Relaxed structures from a DFT study of interstitial B in As2Se3 (C2/m)

They can include metastable forms and reference structures, such as a clean host or a free molecule. Learned potentials proposed many of the starting structures, and made any amorphous part.

A periodic cell (As20BSe30, charge +3), relaxed in r2SCAN+rVV10:
51
Lattice="-0.8078 0 9.4708 6.8407 -9.333 0.0162 6.8407 9.333 0.0162" pbc="T T T"
Se 5.035 -5.594 0.275
Se 5.032 -1.867 0.276
Se 11.876 0.049 0.318
Se 5.028 1.82 0.305
Se 5.02 5.599 0.479
As 8.687 -3.732 0.963
As 2.687 -1.917 1.334
As 9.531 3.784 1.348
As 9.575 0.156 1.375
As 2.727 1.71 1.362
B 10.46 -3.734 1.977
Se 7.139 3.733 2.729
Se 7.136 7.466 2.73
Se 7.118 -3.729 2.831
Se 7.172 -7.424 2.869
Se 7.176 -0.042 2.854
Se 10.506 -1.997 3.105
Se 3.666 3.86 3.088
Se 3.491 -3.733 3.16
Se 3.497 0.033 3.163
Se 10.338 1.831 3.18
As 1.259 -0.03 4.12
As 8.099 1.893 4.131
As 8.098 5.599 4.109
As 8.308 -5.653 4.216
As 8.299 -1.819 4.202
As 4.874 -5.603 5.43
As 4.872 -1.862 5.429
As 11.829 -0.029 5.53
As 4.985 1.897 5.512
As 4.977 5.6 5.574
Se 2.619 -1.856 6.246
Se 9.523 -0.066 6.204
Se 2.674 1.935 6.18
Se 9.548 -3.731 6.303
Se 9.461 3.723 6.264
Se 5.845 -7.454 6.839
Se 5.837 -3.731 6.754
Se 5.841 -0.011 6.838
Se 5.828 3.716 6.992
Se 5.828 7.481 6.994
As 3.342 -3.735 8.122
As 10.186 -1.833 8.24
As 3.368 -0.066 8.21
As 10.213 1.931 8.223
As 3.345 3.702 8.226
Se 7.664 -5.678 9.072
Se 7.662 -1.787 9.072
Se 1.015 0 9.212
Se 7.859 1.864 9.228
Se 7.875 5.597 9.192

A periodic cell (As20BSe30, charge +1), relaxed in r2SCAN+rVV10:
51
Lattice="-0.8078 0 9.4708 6.8407 -9.333 0.0162 6.8407 9.333 0.0162" pbc="T T T"
Se 11.827 -0.007 0.197
Se 5.022 -5.526 0.256
Se 5.053 -1.818 0.294
Se 5.032 1.834 0.298
Se 4.997 5.525 0.267
As 9.495 -0.003 1.322
As 9.467 -3.754 1.352
As 2.676 -1.824 1.424
As 2.657 1.814 1.441
As 9.486 3.753 1.351
Se 7.074 -7.448 2.698
Se 7.136 -3.731 2.74
Se 7.174 0.007 2.725
Se 7.155 3.736 2.729
Se 7.095 7.437 2.69
Se 3.467 3.741 3.143
Se 3.488 -3.733 3.156
Se 10.349 -1.875 3.18
Se 3.677 0.004 3.174
Se 10.358 1.869 3.208
As 8.115 -5.591 4.146
As 8.129 -1.866 4.113
As 8.13 1.868 4.112
As 8.13 5.594 4.141
As 0.416 -0.007 4.209
B 2.411 0.002 4.742
As 4.732 -5.6 5.356
As 5.039 -1.861 5.356
As 11.485 -0.002 5.378
As 5.034 1.87 5.356
As 4.74 5.592 5.367
Se 2.649 -1.696 5.942
Se 2.639 1.704 5.937
Se 9.34 -3.769 6.219
Se 9.345 3.772 6.24
Se 9.25 0.001 6.384
Se 5.683 -7.473 6.703
Se 5.679 7.463 6.713
Se 5.76 -3.719 6.754
Se 5.844 0.01 6.785
Se 5.755 3.726 6.76
As 10.063 -1.832 8.133
As 10.074 1.828 8.133
As 3.332 -3.751 8.294
As 3.346 0 8.29
As 3.304 3.744 8.309
Se 7.78 -1.85 9.226
Se 1 -0.01 9.216
Se 7.794 1.871 9.225
Se 7.81 -5.617 9.27
Se 7.829 5.608 9.274

A periodic cell (As20BSe30, charge -1), relaxed in r2SCAN+rVV10:
51
Lattice="-0.8078 0 9.4708 6.8407 -9.333 0.0162 6.8407 9.333 0.0162" pbc="T T T"
Se 5.052 -5.588 0.236
Se 5.068 -1.926 0.296
Se 11.902 0.048 0.287
Se 5.022 1.792 0.429
Se 5.192 5.519 0.448
As 2.797 -1.919 1.246
As 2.652 1.867 1.236
As 9.584 3.684 1.249
As 9.592 0.02 1.304
As 9.74 -3.742 1.368
Se 6.765 -7.142 2.371
Se 7.129 -3.469 2.643
Se 7.147 3.653 2.835
Se 7.158 7.313 2.794
Se 7.156 -0.026 2.859
Se 3.582 -3.76 3.246
Se 3.238 -0.162 3.159
Se 10.472 -1.887 3.349
Se 10.371 1.859 3.307
Se 3.27 3.627 3.312
B 1.362 -0.515 3.474
As 7.788 -5.528 3.905
As 8.176 -1.854 4.174
As 8.122 1.84 4.177
As 8.229 5.461 4.167
As 0.389 0.965 4.394
As 11.764 0.095 5.19
As 4.815 5.664 5.315
As 4.758 -5.59 5.388
As 4.764 -1.858 5.411
As 4.886 1.858 5.522
Se 2.529 -1.835 6.315
Se 9.38 3.722 6.291
Se 9.487 -3.788 6.369
Se 2.682 1.875 6.448
Se 9.245 -0.064 6.532
Se 5.833 7.518 6.579
Se 5.783 -3.694 6.731
Se 5.887 3.733 6.775
Se 5.586 -7.46 6.891
Se 5.767 -0.07 6.861
As 10.164 -1.783 8.008
As 3.358 -3.735 8.131
As 3.358 0.023 8.138
As 10.173 1.759 8.118
As 3.575 3.75 8.285
Se 1.006 -0.059 9.144
Se 7.889 5.46 9.137
Se 7.986 -5.541 9.203
Se 7.958 -1.907 9.268
Se 7.76 1.803 9.367

A periodic cell (As20BSe30, charge -3), relaxed in r2SCAN+rVV10:
51
Lattice="-0.8078 0 9.4708 6.8407 -9.333 0.0162 6.8407 9.333 0.0162" pbc="T T T"
Se 11.82 0.001 0.132
Se 4.93 -5.559 0.193
Se 5.008 -1.86 0.207
Se 5.004 1.871 0.219
Se 4.928 5.563 0.195
As 2.627 -1.802 1.418
As 2.633 1.8 1.427
As 9.455 -3.634 1.486
As 9.469 3.629 1.476
As 9.68 0.001 1.691
Se 7.287 7.68 2.844
Se 7.284 -7.686 2.856
Se 7.155 -3.754 2.884
Se 7.196 0.009 2.928
Se 7.153 3.769 2.885
Se 10.681 -1.853 2.994
Se 10.684 1.86 2.992
Se 3.515 -3.691 3.211
Se 3.395 0.001 3.168
Se 3.516 3.693 3.213
B 1.399 -0.002 3.68
As 8.235 -5.738 4.318
As 8.224 5.718 4.296
As 7.968 -1.927 4.375
As 7.969 1.925 4.379
As 5.583 -1.859 5.243
As 5.584 1.861 5.245
As 4.588 -5.536 5.312
As 11.356 -0.003 5.303
As 4.586 5.537 5.312
As 1.039 -0.002 5.737
Se 9.171 -3.823 6.212
Se 2.542 -1.821 6.183
Se 2.53 1.833 6.169
Se 9.174 3.824 6.217
Se 9.149 0.003 6.257
Se 5.552 -7.379 6.594
Se 5.556 7.38 6.59
Se 5.82 -3.804 6.686
Se 5.82 3.806 6.688
Se 5.97 0 6.855
As 9.99 -1.902 8.248
As 3.326 -0.014 8.186
As 9.987 1.89 8.237
As 3.102 -3.654 8.252
As 3.102 3.644 8.26
Se 0.979 0.001 9.248
Se 7.724 -5.667 9.259
Se 7.75 -1.928 9.299
Se 7.747 1.93 9.293
Se 7.726 5.67 9.25

A periodic cell (As20BSe30, charge -2, atomic moments summing to 0.7 μB), relaxed in r2SCAN+rVV10:
51
Lattice="-0.8078 0 9.4708 6.8407 -9.333 0.0162 6.8407 9.333 0.0162" pbc="T T T"
Se 5.027 -5.552 0.18
Se 11.882 -0.007 0.177
Se 5.01 5.557 0.196
Se 4.985 -1.83 0.346
Se 4.997 1.842 0.353
As 9.29 -3.651 1.423
As 2.565 -1.867 1.525
As 9.328 3.649 1.458
As 2.583 1.862 1.552
As 9.756 0.011 1.665
Se 7.097 -3.607 2.654
Se 7.134 3.61 2.687
Se 7.151 0.013 2.772
Se 7.239 -7.65 2.937
Se 7.23 7.642 2.93
Se 10.62 1.861 3.039
Se 10.557 -1.852 3.072
Se 3.503 -3.689 3.194
Se 3.279 -0.001 3.243
Se 3.481 3.699 3.193
B 1.27 -0.008 3.715
As 7.845 -1.891 4.164
As 7.87 1.895 4.212
As 8.324 -5.913 4.547
As 8.334 5.887 4.529
As 5.471 -1.845 5.183
As 11.302 -0.01 5.169
As 5.507 1.857 5.174
As 4.703 -5.509 5.321
As 4.706 5.499 5.33
As 0.955 -0.004 5.79
Se 2.488 -1.844 6.13
Se 2.487 1.84 6.124
Se 9.296 -3.824 6.22
Se 9.296 3.821 6.215
Se 9.206 -0.01 6.259
Se 5.647 -7.404 6.486
Se 5.656 7.401 6.488
Se 5.876 -3.709 6.679
Se 5.967 -0.002 6.717
Se 5.884 3.722 6.686
As 10.056 -1.906 8.22
As 10.062 1.893 8.235
As 3.199 -3.769 8.323
As 3.204 3.767 8.329
As 3.26 0.009 8.509
Se 7.809 -1.897 9.196
Se 7.818 1.902 9.22
Se 7.756 -5.573 9.274
Se 0.944 -0.001 9.29
Se 7.757 5.584 9.274

A periodic cell (As20BSe30, atomic moments summing to 0.6 μB), relaxed in r2SCAN+rVV10:
51
Lattice="-0.8078 0 9.4708 6.8407 -9.333 0.0162 6.8407 9.333 0.0162" pbc="T T T"
Se 5.034 -5.62 0.265
Se 5.081 -1.919 0.274
Se 11.903 0.04 0.324
Se 5.034 1.806 0.403
Se 5.152 5.573 0.368
As 2.804 -1.948 1.242
As 2.681 1.869 1.25
As 9.693 -3.718 1.339
As 9.565 0.033 1.335
As 9.546 3.691 1.281
Se 6.854 -7.167 2.468
Se 7.128 -3.493 2.641
Se 7.135 -0.034 2.822
Se 7.129 3.683 2.813
Se 7.15 7.324 2.753
Se 3.599 -3.778 3.22
Se 3.251 -0.166 3.164
Se 10.335 1.852 3.28
Se 3.313 3.687 3.268
Se 10.439 -1.863 3.358
B 1.38 -0.545 3.48
As 7.847 -5.459 3.924
As 8.09 1.84 4.147
As 8.226 5.483 4.137
As 8.155 -1.833 4.176
As 0.434 0.911 4.455
As 4.807 5.63 5.321
As 4.788 -5.597 5.405
As 4.804 -1.867 5.39
As 11.621 0.018 5.375
As 4.849 1.858 5.456
Se 2.561 -1.847 6.305
Se 9.405 3.725 6.294
Se 9.48 -3.784 6.379
Se 9.344 -0.064 6.436
Se 2.63 1.873 6.403
Se 5.827 7.475 6.641
Se 5.781 -3.7 6.743
Se 5.848 3.708 6.747
Se 5.808 -0.025 6.779
Se 5.609 -7.446 6.947
As 3.331 -3.725 8.111
As 10.217 -1.849 8.127
As 3.375 -0.002 8.165
As 10.223 1.826 8.206
As 3.502 3.732 8.221
Se 1.04 -0.064 9.145
Se 7.872 5.502 9.12
Se 7.951 -5.552 9.21
Se 7.954 -1.879 9.205
Se 7.763 1.809 9.37

A periodic cell (As20BSe30, charge +2, atomic moments summing to 0.7 μB), relaxed in r2SCAN+rVV10:
51
Lattice="-0.8078 0 9.4708 6.8407 -9.333 0.0162 6.8407 9.333 0.0162" pbc="T T T"
Se 11.806 -0.003 0.181
Se 5.005 -5.549 0.258
Se 4.993 -1.833 0.315
Se 4.987 1.843 0.321
Se 4.99 5.549 0.263
As 9.475 -0.005 1.306
As 9.47 -3.738 1.376
As 2.631 -1.847 1.399
As 2.621 1.845 1.409
As 9.48 3.741 1.37
Se 7.059 -7.456 2.703
Se 7.134 -3.726 2.75
Se 7.162 0.001 2.717
Se 7.144 3.727 2.739
Se 7.069 7.454 2.695
Se 3.462 -3.722 3.124
Se 3.456 3.725 3.118
Se 10.346 -1.87 3.166
Se 3.688 0.003 3.166
Se 10.346 1.868 3.175
As 8.128 -1.855 4.112
As 8.126 1.852 4.111
As 8.121 -5.559 4.169
As 0.467 -0.001 4.173
As 8.12 5.564 4.157
B 2.485 0.001 4.765
As 4.757 -5.591 5.357
As 5.086 -1.847 5.397
As 11.526 -0.002 5.394
As 5.081 1.852 5.401
As 4.76 5.588 5.366
Se 2.686 -1.697 5.942
Se 2.677 1.703 5.939
Se 9.35 -3.788 6.196
Se 9.355 3.788 6.205
Se 9.264 0.001 6.346
Se 5.701 -7.464 6.714
Se 5.703 7.46 6.72
Se 5.766 -3.728 6.78
Se 5.76 3.731 6.784
Se 5.872 0.003 6.851
As 10.059 -1.83 8.13
As 10.061 1.831 8.13
As 3.319 -3.767 8.293
As 3.307 0 8.289
As 3.306 3.758 8.304
Se 7.78 -1.864 9.213
Se 0.983 -0.006 9.162
Se 7.785 1.871 9.214
Se 7.801 -5.638 9.285
Se 7.809 5.635 9.281

A periodic cell (As20BSe30, charge +2, atomic moments summing to 0.7 μB), relaxed in r2SCAN+rVV10:
51
Lattice="-0.8078 0 9.4708 6.8407 -9.333 0.0162 6.8407 9.333 0.0162" pbc="T T T"
Se 5.083 -5.576 0.278
Se 5.083 -1.886 0.277
Se 5.036 1.841 0.337
Se 11.879 0.027 0.351
Se 4.904 5.599 0.516
As 8.413 -3.734 0.885
As 2.729 -1.902 1.339
As 2.718 1.768 1.349
As 9.564 0.1 1.365
As 9.569 3.77 1.354
B 10.232 -3.734 1.896
Se 7.163 3.73 2.724
Se 7.166 7.469 2.724
Se 7.131 -7.418 2.835
Se 7.134 -0.048 2.831
Se 10.378 -2.03 3.077
Se 3.537 3.896 3.062
Se 3.507 -3.734 3.212
Se 6.963 -3.732 3.177
Se 3.491 0.074 3.171
Se 10.331 1.791 3.191
As 1.251 0.007 4.098
As 8.09 1.859 4.112
As 8.113 5.6 4.113
As 8.223 -5.623 4.25
As 8.222 -1.844 4.248
As 4.871 -5.613 5.444
As 4.871 -1.851 5.446
As 11.854 -0.042 5.514
As 5.012 1.908 5.498
As 5.02 5.601 5.52
Se 9.582 -3.731 6.279
Se 2.634 -1.838 6.27
Se 9.573 -0.043 6.271
Se 2.729 1.911 6.25
Se 9.475 3.705 6.287
Se 5.877 -7.482 6.826
Se 5.822 -3.733 6.79
Se 5.874 0.016 6.829
Se 5.934 3.743 6.898
Se 5.934 7.457 6.9
As 3.377 -3.736 8.153
As 10.217 -1.838 8.232
As 3.405 -0.039 8.209
As 10.249 1.903 8.225
As 3.377 3.704 8.219
Se 7.796 -5.709 8.942
Se 7.794 -1.757 8.943
Se 1.054 -0.024 9.208
Se 7.898 1.889 9.223
Se 7.889 5.599 9.239

A periodic cell (As20BSe30, charge +1), relaxed in r2SCAN+rVV10:
51
Lattice="-0.8078 0 9.4708 6.8407 -9.333 0.0162 6.8407 9.333 0.0162" pbc="T T T"
Se 5.136 -5.57 0.267
Se 5.139 -1.894 0.271
Se 11.882 -0.008 0.375
Se 5.042 1.876 0.361
Se 4.835 5.601 0.56
As 8.206 -3.733 0.813
As 2.772 -1.891 1.331
As 9.608 3.757 1.345
As 9.518 0.055 1.365
As 2.678 1.812 1.352
B 10.058 -3.732 1.828
Se 7.202 3.727 2.725
Se 7.205 7.471 2.728
Se 7.13 -7.433 2.801
Se 7.128 -0.037 2.799
Se 10.284 -2.045 3.036
Se 3.443 3.913 3.02
Se 3.488 0.116 3.186
Se 10.327 1.75 3.201
Se 3.546 -3.735 3.255
Se 6.913 -3.733 3.343
As 1.246 0.032 4.09
As 8.084 1.831 4.102
As 8.148 5.598 4.115
As 8.206 -5.579 4.318
As 8.208 -1.888 4.319
As 4.862 -5.621 5.441
As 4.863 -1.842 5.444
As 11.849 -0.049 5.495
As 5.009 1.916 5.481
As 5.024 5.601 5.457
Se 9.565 -3.731 6.21
Se 2.646 -1.821 6.287
Se 9.596 -0.034 6.329
Se 2.755 1.899 6.314
Se 9.487 3.691 6.303
Se 5.888 -7.51 6.808
Se 5.804 -3.734 6.815
Se 5.89 0.044 6.812
Se 5.99 3.768 6.814
Se 5.99 7.434 6.813
As 3.414 -3.733 8.174
As 3.428 -0.014 8.215
As 10.266 1.88 8.23
As 10.258 -1.837 8.274
As 3.416 3.701 8.259
Se 7.858 -5.73 8.895
Se 7.86 -1.738 8.892
Se 1.074 -0.052 9.206
Se 7.91 1.918 9.219
Se 7.893 5.601 9.292

A periodic cell (As40BSe60, charge -1), relaxed in r2SCAN+rVV10:
101
Lattice="-13.6814 0 -0.0324 -6.0329 9.333 -9.487 -6.0329 -9.333 -9.487" pbc="T T T"
Se -13.887 0.034 -18.64
As -16.234 0.008 -17.685
Se -12.107 2.113 -16.509
Se -18.707 -0.028 -16.286
Se -11.707 -1.976 -16.157
Se -22.406 -0.176 -15.922
Se -15.453 -1.838 -15.787
Se -15.492 1.846 -15.845
B -10.583 -0.532 -15.435
As -11.064 3.801 -15.055
As -17.695 -1.859 -14.889
As -17.719 1.867 -14.924
As -10.659 -3.836 -14.778
As -11.498 0.95 -14.449
As -13.767 0.057 -13.724
As -14.097 -3.709 -13.638
As -20.957 -1.871 -13.603
As -14.157 3.725 -13.625
As -20.915 1.847 -13.516
Se -16.382 3.714 -12.758
Se -9.492 -5.619 -12.707
Se -16.318 -3.742 -12.686
Se -9.516 -1.787 -12.666
Se -9.452 5.53 -12.563
Se -16.509 -0.043 -12.54
Se -9.413 1.935 -12.418
Se -19.966 -3.722 -12.252
Se -13.026 -1.822 -12.304
Se -19.85 3.699 -12.263
Se -13.105 5.57 -12.293
Se -13.071 -5.56 -12.245
Se -19.943 -0.022 -12.164
Se -13.302 1.86 -12.045
As -15.658 -1.743 -10.968
As -15.671 1.738 -10.949
As -8.696 -7.509 -10.792
As -8.76 -3.68 -10.818
As -15.53 5.5 -10.802
As -8.69 7.39 -10.771
As -15.476 -5.535 -10.725
As -8.665 0.031 -10.744
As -8.629 3.692 -10.692
Se -17.864 -5.59 -9.853
Se -17.876 5.455 -9.896
Se -11.067 -7.482 -9.832
Se -11.088 -3.721 -9.829
Se -17.896 -1.893 -9.804
Se -11.054 0.006 -9.77
Se -10.97 3.726 -9.795
Se -11.023 7.414 -9.826
Se -18.047 1.832 -9.66
Se -14.738 0.048 -9.253
Se -14.648 7.413 -9.265
Se -14.737 -7.501 -9.167
Se -7.878 -5.571 -9.224
Se -7.852 -1.924 -9.154
Se -14.68 3.71 -9.23
Se -14.648 -3.772 -9.129
Se -7.816 1.819 -9.04
Se -7.793 5.684 -9.036
As -17.091 -7.458 -8.282
As -16.93 7.376 -8.279
As -10.203 -5.597 -8.22
As -16.958 -3.688 -8.181
As -10.198 -1.849 -8.187
As -17.057 0.031 -8.21
As -17.019 3.667 -8.24
As -10.181 1.851 -8.131
As -10.12 5.623 -8.141
Se -5.826 -3.548 -6.881
Se -12.68 -5.604 -6.775
Se -12.642 5.592 -6.766
Se -12.638 -1.857 -6.731
Se -5.797 -0.005 -6.655
Se -12.637 1.86 -6.735
Se -5.741 3.693 -6.642
Se -16.408 -5.686 -6.306
Se -9.403 -3.766 -6.316
Se -16.21 -1.922 -6.29
Se -9.4 -0.022 -6.323
Se -16.201 1.818 -6.321
Se -9.401 3.728 -6.287
Se -16.127 5.563 -6.305
As -11.635 -3.752 -5.388
As -4.798 -1.875 -5.374
As -11.655 3.743 -5.39
As -11.614 -0.011 -5.34
As -4.738 1.837 -5.303
As -14.905 3.721 -4.156
As -14.914 -3.771 -4.137
As -8.069 -1.869 -4.144
As -14.895 -0.034 -4.13
As -8.048 1.883 -4.108
Se -10.305 -1.871 -3.239
Se -3.431 -0.055 -3.157
Se -10.277 1.861 -3.199
Se -13.876 -1.93 -2.79
Se -7.061 -0.01 -2.757
Se -13.909 1.852 -2.748
As -9.556 -0.013 -1.401
Se -11.867 -0.086 -0.41

A periodic cell (As40BSe60, charge -2, atomic moments summing to 0.7 μB), relaxed in r2SCAN+rVV10:
101
Lattice="-13.6814 0 -0.0324 -6.0329 9.333 -9.487 -6.0329 -9.333 -9.487" pbc="T T T"
Se -13.768 -0.024 -18.762
As -15.966 0.005 -17.464
Se -18.533 0.015 -16.169
Se -11.627 -1.665 -16.081
Se -11.617 1.668 -16.093
Se -15.134 -1.876 -15.995
Se -22.296 0.002 -15.959
Se -15.08 1.873 -16.043
B -10.616 0.002 -15.381
As -17.697 -1.836 -14.715
As -17.705 1.859 -14.674
As -10.573 -3.4 -14.625
As -10.581 3.405 -14.616
As -20.13 -1.851 -13.759
As -20.102 1.845 -13.773
As -14.198 -0.005 -13.682
As -14.152 -3.756 -13.632
As -14.161 3.744 -13.637
As -10.927 0.003 -13.345
Se -9.461 -1.857 -12.948
Se -9.465 1.862 -12.949
Se -16.396 -3.758 -12.753
Se -16.439 -0.006 -12.822
Se -9.456 -5.547 -12.667
Se -16.4 3.756 -12.742
Se -9.461 5.553 -12.709
Se -13.113 -5.592 -12.257
Se -19.782 -3.758 -12.253
Se -13.222 -1.891 -12.269
Se -13.231 1.891 -12.252
Se -13.113 5.584 -12.268
Se -19.704 -0.007 -12.175
Se -19.816 3.75 -12.231
As -8.7 -7.495 -10.823
As -8.763 -3.778 -10.771
As -15.611 -1.909 -10.771
As -15.616 1.907 -10.781
As -8.774 3.756 -10.777
As -15.59 5.557 -10.75
As -8.729 7.475 -10.832
As -15.578 -5.559 -10.745
As -8.699 0.005 -10.58
Se -10.972 -7.453 -9.813
Se -17.933 -5.547 -9.807
Se -11.045 -3.711 -9.831
Se -17.955 -1.847 -9.773
Se -17.954 1.864 -9.769
Se -11.073 3.724 -9.786
Se -17.932 5.554 -9.818
Se -11.001 7.433 -9.813
Se -11.08 0.007 -9.743
Se -14.674 -3.689 -9.252
Se -14.682 3.692 -9.257
Se -7.809 5.512 -9.271
Se -14.639 -7.423 -9.243
Se -7.8 -5.504 -9.248
Se -14.71 0.005 -9.241
Se -7.852 1.82 -9.163
Se -14.643 7.428 -9.241
Se -7.852 -1.787 -9.137
As -16.951 -7.508 -8.176
As -10.255 -1.909 -8.152
As -17.088 0.009 -8.197
As -10.139 5.713 -8.154
As -16.947 7.52 -8.183
As -10.108 -5.744 -8.124
As -17.211 -3.781 -8.12
As -10.272 1.907 -8.134
As -17.204 3.793 -8.125
Se -12.549 -5.633 -6.758
Se -5.779 -3.675 -6.839
Se -12.606 -1.888 -6.785
Se -5.794 0.011 -6.775
Se -12.598 1.88 -6.785
Se -5.793 3.694 -6.848
Se -12.545 5.634 -6.762
Se -16.172 -5.635 -6.406
Se -16.155 5.645 -6.404
Se -9.362 -3.717 -6.326
Se -16.265 -1.871 -6.291
Se -9.399 -0.002 -6.312
Se -16.278 1.895 -6.291
Se -9.365 3.719 -6.323
As -11.598 -3.768 -5.392
As -4.869 -1.904 -5.437
As -4.886 1.931 -5.445
As -11.584 3.774 -5.372
As -11.59 -0.007 -5.35
As -14.878 -3.776 -4.177
As -14.98 -0.002 -4.228
As -14.87 3.771 -4.167
As -8.057 -1.874 -4.135
As -8.055 1.868 -4.136
Se -10.304 -1.845 -3.222
Se -10.302 1.847 -3.221
Se -3.479 0.013 -3.136
Se -13.89 -1.869 -2.88
Se -13.868 1.872 -2.885
Se -7.049 0.002 -2.774
As -9.546 0.003 -1.401
Se -11.837 0.001 -0.394

A periodic cell (As40BSe60, charge +2, atomic moments summing to 0.7 μB), relaxed in r2SCAN+rVV10:
101
Lattice="-13.6814 0 -0.0324 -6.0329 9.333 -9.487 -6.0329 -9.333 -9.487" pbc="T T T"
Se -13.841 0.029 -18.65
As -16.188 -0.002 -17.666
Se -18.645 -0.004 -16.286
Se -11.797 -1.859 -16.233
Se -11.828 1.907 -16.155
Se -22.259 0.084 -15.884
Se -15.41 -1.871 -15.828
Se -15.415 1.862 -15.811
As -17.649 -1.866 -14.906
As -10.808 0.009 -14.856
As -17.656 1.864 -14.915
As -10.798 -3.726 -14.849
As -10.754 3.713 -14.76
As -14.026 -3.734 -13.607
As -20.918 -1.87 -13.649
As -14.031 -0.007 -13.587
As -20.839 1.894 -13.59
As -14.096 3.725 -13.596
Se -9.47 -5.623 -12.708
Se -16.253 -3.734 -12.689
Se -9.467 -1.838 -12.709
Se -16.266 -0.023 -12.661
Se -9.425 1.909 -12.716
Se -16.323 3.735 -12.662
Se -9.404 5.603 -12.649
Se -19.915 -3.732 -12.294
Se -19.904 0.02 -12.27
Se -13.041 -5.601 -12.218
Se -13.044 -1.869 -12.208
Se -13.074 1.881 -12.202
Se -19.856 3.733 -12.176
Se -13.108 5.603 -12.207
As -8.698 -7.469 -10.784
As -15.515 -5.62 -10.817
As -8.724 -3.739 -10.828
As -15.53 -1.853 -10.817
As -8.697 -0.004 -10.783
As -15.519 1.895 -10.826
As -8.675 3.73 -10.758
As -15.517 5.597 -10.822
As -8.674 7.467 -10.758
Se -17.948 -5.708 -10.103
Se -17.966 -1.777 -10.094
Se -11.033 -7.474 -9.811
Se -11.049 -3.737 -9.804
Se -11.031 -0.005 -9.813
Se -17.876 1.884 -9.828
Se -11.013 3.73 -9.813
Se -17.875 5.6 -9.802
Se -11.012 7.469 -9.812
Se -14.685 -7.487 -9.18
Se -7.831 -5.59 -9.212
Se -7.833 -1.873 -9.211
Se -14.686 0.024 -9.181
Se -7.812 1.847 -9.161
Se -14.654 3.748 -9.2
Se -7.81 5.603 -9.152
Se -14.653 7.457 -9.201
Se -14.8 -3.731 -8.99
As -18.15 -3.745 -8.712
As -17.009 -7.554 -8.215
As -10.187 -5.601 -8.191
As -10.185 -1.859 -8.19
As -17.008 0.094 -8.216
As -10.157 1.875 -8.181
As -17 3.762 -8.213
As -10.156 5.604 -8.183
As -16.998 7.446 -8.212
B -16.356 -3.735 -7.666
Se -12.617 -5.613 -6.822
Se -12.619 -1.851 -6.821
Se -12.616 1.875 -6.799
Se -12.607 5.602 -6.794
Se -5.793 -0.028 -6.664
Se -5.76 3.731 -6.741
Se -16.235 -5.434 -6.485
Se -16.233 -2.037 -6.489
Se -5.951 -3.714 -6.402
Se -16.219 1.783 -6.403
Se -16.215 5.599 -6.353
Se -9.408 -3.738 -6.332
Se -9.382 0.001 -6.325
Se -9.38 3.729 -6.344
As -11.647 -3.73 -5.443
As -11.625 0.012 -5.428
As -4.766 1.869 -5.367
As -11.618 3.74 -5.418
As -4.715 -1.827 -5.271
As -14.888 3.73 -4.162
As -14.788 -3.736 -4.055
As -8.071 -1.864 -4.118
As -14.807 -0.033 -4.102
As -8.012 1.869 -4.106
Se -10.296 -1.868 -3.178
Se -3.39 -0.036 -3.227
Se -10.247 1.893 -3.168
Se -13.873 1.848 -2.783
Se -13.824 -1.867 -2.689
Se -7.043 -0.01 -2.734
As -9.487 -0.034 -1.344
Se -11.838 -0.019 -0.344

A periodic cell (As40BSe60, charge +3), relaxed in r2SCAN+rVV10:
101
Lattice="-13.6814 0 -0.0324 -6.0329 9.333 -9.487 -6.0329 -9.333 -9.487" pbc="T T T"
Se -13.85 0.019 -18.633
As -16.197 -0.016 -17.628
Se -11.804 -1.873 -16.252
Se -18.628 -0.016 -16.229
Se -11.729 1.872 -16.101
Se -22.215 0.013 -15.904
Se -15.398 -1.885 -15.799
Se -15.386 1.842 -15.786
As -10.828 -3.736 -14.881
As -17.635 -1.88 -14.859
As -17.621 1.845 -14.853
As -10.766 -0.05 -14.843
As -10.595 3.619 -14.703
As -14.069 3.726 -13.65
As -14.064 -3.735 -13.557
As -20.943 -1.868 -13.631
As -14.061 -0.01 -13.585
As -20.804 1.9 -13.635
Se -9.473 1.94 -12.902
Se -9.495 -5.6 -12.678
Se -16.29 -3.735 -12.657
Se -9.495 -1.87 -12.686
Se -16.303 3.729 -12.707
Se -16.298 -0.029 -12.644
Se -9.398 5.6 -12.648
Se -19.946 -3.734 -12.268
Se -19.944 0.029 -12.269
Se -13.055 5.602 -12.293
Se -13.072 1.875 -12.232
Se -19.86 3.707 -12.182
Se -13.115 -5.604 -12.125
Se -13.112 -1.867 -12.133
As -15.5 5.598 -10.859
As -15.526 -5.626 -10.787
As -8.772 -3.739 -10.848
As -15.525 -1.85 -10.794
As -15.501 1.905 -10.83
As -8.695 7.453 -10.752
As -8.714 -7.449 -10.712
As -8.726 -0.023 -10.704
As -8.693 3.761 -10.745
Se -18.049 -5.658 -9.955
Se -18.04 -1.803 -9.967
Se -17.851 5.599 -9.882
Se -11.068 -3.737 -9.771
Se -17.861 1.849 -9.837
Se -11.034 3.74 -9.802
Se -11.034 7.469 -9.798
Se -11.059 -7.464 -9.747
Se -11.067 -0.005 -9.749
Se -14.651 -7.506 -9.197
Se -7.837 -5.633 -9.226
Se -7.84 -1.823 -9.226
Se -14.65 0.036 -9.199
Se -14.651 3.749 -9.207
Se -7.823 5.599 -9.19
Se -14.653 7.448 -9.208
Se -7.83 1.846 -9.139
Se -14.67 -3.734 -8.972
As -17.895 -3.727 -8.578
As -16.964 -7.602 -8.198
As -10.208 -5.604 -8.154
As -16.961 0.139 -8.202
As -16.998 3.78 -8.235
As -10.208 5.606 -8.158
As -16.996 7.42 -8.232
As -10.209 -1.855 -8.147
As -10.174 1.894 -8.141
B -16.132 -3.732 -7.549
Se -12.562 -5.607 -6.754
Se -5.836 -3.711 -6.817
Se -12.567 -1.856 -6.753
Se -5.771 3.734 -6.767
Se -12.6 5.605 -6.777
Se -12.611 1.886 -6.745
Se -5.706 -0.006 -6.633
Se -16.072 -5.479 -6.436
Se -16.088 -1.995 -6.429
Se -16.188 1.848 -6.413
Se -16.224 5.597 -6.377
Se -9.343 -3.728 -6.326
Se -9.366 0.028 -6.3
Se -9.374 3.748 -6.316
As -11.559 -3.731 -5.357
As -11.603 0.028 -5.369
As -4.741 1.905 -5.357
As -11.614 3.749 -5.378
As -4.605 -1.789 -5.261
As -8.039 -1.855 -4.161
As -14.785 -0.028 -4.134
As -8.03 1.876 -4.09
As -14.908 3.731 -4.137
As -14.772 -3.732 -4.046
Se -3.437 -0.071 -3.386
Se -10.274 -1.861 -3.216
Se -10.268 1.894 -3.154
Se -13.907 1.843 -2.77
Se -13.83 -1.844 -2.69
Se -7.039 -0.007 -2.742
As -9.471 -0.039 -1.345
Se -11.829 0.016 -0.347
